Relaxed structures: Ru3Ir2NiAl2

In Ru3Ir2NiAl2, every Ir atom was replaced by Co, Rh, Ag or Pt. Each began in the structure of Ru3Ir2NiAl2, and the atoms and the lattice relaxed within its symmetry.

Ru3Ir2NiAl2 (P4/mmm), relaxed in PBEsol (VASP):
{"group": "P4/mmm", "cell": {"a": 2.729, "c": 14.073}, "sites": [["Al", "2g", 0, 0, 0.3887], ["Ir", "2g", 0, 0, 0.1342], ["Ni", "1d", 0.5, 0.5, 0.5], ["Ru", "1c", 0.5, 0.5, 0], ["Ru", "2h", 0.5, 0.5, 0.2645]]}

Ru3Ag2NiAl2 (P4/mmm), held on the lattice of Ru3Ir2NiAl2, spin-polarized, relaxed in PBEsol (VASP):
{"group": "P4/mmm", "cell": {"a": 2.729, "c": 14.073}, "sites": [["Ag", "2g", 0, 0, 0.1396], ["Al", "2g", 0, 0, 0.3947], ["Ni", "1d", 0.5, 0.5, 0.5], ["Ru", "1c", 0.5, 0.5, 0], ["Ru", "2h", 0.5, 0.5, 0.2802]]}
